HfZrTiTeS5 (P1)

HfZrTiTeS5 was modelled from HfZrTiS6 (R3; itself made from HfS2 by substitution) by replacing 16.7% of the S by Te in an ordered pattern.

Our DFT code relaxed the cell in r2SCAN+D3(BJ), with our DFT code's soft PAW datasets, plane waves to 500 eV, Gaussian smearing of 0.1 eV. A copy was also relaxed with the hybrid HSE06+D3(BJ) (our DFT code).

Computing times, on virtual CPUs of a shared AMD EPYC server
Method | k-points | One run
r2SCAN+D3(BJ) (our DFT code) | 6×6×6 | 2.5 min on 2 CPUs
r2SCAN+rVV10 (VASP) | 6×6×6 | not given
HISS (our DFT code) | 3×3×3 | 2 min on 1 CPU
HSE06+D3(BJ) (our DFT code) | 6×6×6 | 2.8 min on 6 CPUs
PBEsol+DMFT (w2dynamics) | 6×6×6 | not given
One run is the wall time to compute the 9-atom cell from scratch, at fixed geometry with those k-points, plus any analysis of its bands, orbitals and charges, which differs between methods. DMFT's k-points and times are for primitive cells, which can have fewer atoms, and one run covers its bands and all the iterations of its loop.

Spin-orbit coupling is left out of the properties listed below, though the crystal holds Te. The formation energy's elemental references include the S8 molecule. HSE06+D3(BJ) (our DFT code): In tests on layered crystals, this functional made a layer's own lattice about 1% too small, and put the layers about 3% too close.

{"space_group": "P1 (No. 1)", "abc_angstrom": [6.276, 6.279, 7.093], "angles": [89.58, 63.83, 60.23], "sites": [["Te", "1a", 0.2043, 0.5624, 0.7054], ["S", "1a", 0.5071, 0.0826, 0.2365], ["S", "1a", 0.804, 0.2596, 0.7781], ["S", "1a", 0.1673, 0.7306, 0.2339], ["S", "1a", 0.478, 0.9393, 0.7778], ["S", "1a", 0.8608, 0.4113, 0.2355], ["Ti", "1a", 0.3384, 0.3273, 0.0056], ["Zr", "1a", 0.6483, 0.673, 0.0155], ["Hf", "1a", 0.9919, 0.0138, 0.0118]]}

Property | r2SCAN+D3(BJ) | HSE06+D3(BJ)
Band gap (eV) | 0.55 | 0.76
Formation energy (eV/atom) | −1.624 | −1.609
Volume per atom (Å³) | 23.29 | 21.74
Harmonic-mean hole mass (m_e) | 0.37 | 0.39

In r2SCAN+D3(BJ) the gap is indirect; the valence edge is mainly S p and Te p. The hybrid HISS in our DFT code disagrees on the band gap, giving 1.33 eV. OptB86b-vdW in the program VASP disagrees on the band gap, giving 0.29 eV. Dynamical mean-field theory (PBEsol+DMFT in w2dynamics; U = 3.7 eV and J = 0.57 eV on Ti d; a static U of 3 eV on S p and 2 eV on Te p) describes the paramagnet at 600 K. Such results depend on U and J, and a gap is typically 0.6 eV off. The paramagnet is an insulator, whose states are 6% Ti d just below the gap and 62% just above. It has a gap of about 0.4 eV and no large unscreened d moment.

At 0 K, r2SCAN+D3(BJ) finds no imaginary vibration at the zone centre. Its r2SCAN+D3(BJ) energy of mixing from HfZrTiS6 and HfZrTiTe6 in the R3 structure is +11 meV/atom.